Orthorhombic Ti3Rh2NiGa2Al from first principles

This crystal was built from Ti3Ir2NiGa2Al (Amm2) by replacing Ir by Rh.

We optimised the atoms and lattice with plane-wave r2SCAN in VASP, keeping the symmetry. We then ran BEEF-vdW (VASP) on the result. For comparison we relaxed it with PBEsol (VASP) and the machine-learned potential SevenNet-0.

Computing times, on virtual CPUs of a shared Intel Xeon server
Method | k-points | One run
r2SCAN (VASP) | 11×5×5 | not given
r2SCAN (GPAW) | 11×5×5 | 3.8 min on 8 CPUs
PBEsol (VASP) | 11×5×5 | not given
BEEF-vdW (VASP) | 11×5×5 | not given
SevenNet-0 | n/a | under 1 s on 1 CPU
One run is the wall time to compute the 9-atom cell from scratch, at fixed geometry with those k-points, plus any analysis of its bands, orbitals and charges, which differs between methods.

The properties listed below are for a state with no moment on Ni. BEEF-vdW is a GGA with nonlocal correlation for dispersion forces, fitted with surface chemistry in mind. The density of states is a broadened average over interpolated bands, and can be 20% or more from the value at the Fermi level itself.

{"space_group": "Amm2 (No. 38)", "abc_angstrom": [3.024, 12.284, 7.04], "angles": [90, 90, 90], "sites": [["Al", "2b", 0.5, 0, 0.3522], ["Ti", "2a", 0, 0, 0.0001], ["Ti", "4d", 0, 0.1954, 0.4235], ["Ni", "2a", 0, 0, 0.6187], ["Ga", "4e", 0.5, 0.3646, 0.2492], ["Rh", "4e", 0.5, 0.1642, 0.1196]]}

Formation energy (eV/atom): r2SCAN gives −0.764, PBEsol gives −0.726, SevenNet-0 gives −0.748
Volume per atom (Å³): r2SCAN gives 14.53, PBEsol gives 14.28, SevenNet-0 gives 14.73
Bulk modulus (GPa): SevenNet-0 gives 140
Density of states at E_F (states/eV per atom): r2SCAN gives 0.28, PBEsol gives 0.46, BEEF-vdW gives 0.45

It has no band gap in r2SCAN.

At 0 K, SevenNet-0 finds no imaginary vibration in a supercell of 36 atoms.